Relaxed structures: Zn3WN4

In Zn3WN4, every Zn atom was replaced by Cd or Hg. Each began in the structure of Zn3WN4, and the atoms and the lattice relaxed within its symmetry.

Cd3WN4 (I-42m), relaxed in r2SCAN:
{"group": "I-42m", "cell": {"a": 4.999, "c": 9.772}, "sites": [["Cd", "2a", 0, 0, 0], ["Cd", "4d", 0, 0.5, 0.25], ["N", "8i", 0.2167, 0.2167, 0.6103], ["W", "2b", 0, 0, 0.5]]}

Cd3WN4 (I-42m), relaxed in PBEsol:
{"group": "I-42m", "cell": {"a": 4.965, "c": 9.725}, "sites": [["Cd", "2a", 0, 0, 0], ["Cd", "4d", 0, 0.5, 0.25], ["N", "8i", 0.2182, 0.2182, 0.611], ["W", "2b", 0, 0, 0.5]]}

Hg3WN4 (I-42m), relaxed in r2SCAN:
{"group": "I-42m", "cell": {"a": 5.076, "c": 9.952}, "sites": [["Hg", "2a", 0, 0, 0], ["Hg", "4d", 0, 0.5, 0.25], ["N", "8i", 0.214, 0.214, 0.6081], ["W", "2b", 0, 0, 0.5]]}

Hg3WN4 (I-42m), relaxed in PBEsol:
{"group": "I-42m", "cell": {"a": 5.039, "c": 9.894}, "sites": [["Hg", "2a", 0, 0, 0], ["Hg", "4d", 0, 0.5, 0.25], ["N", "8i", 0.2158, 0.2158, 0.6089], ["W", "2b", 0, 0, 0.5]]}
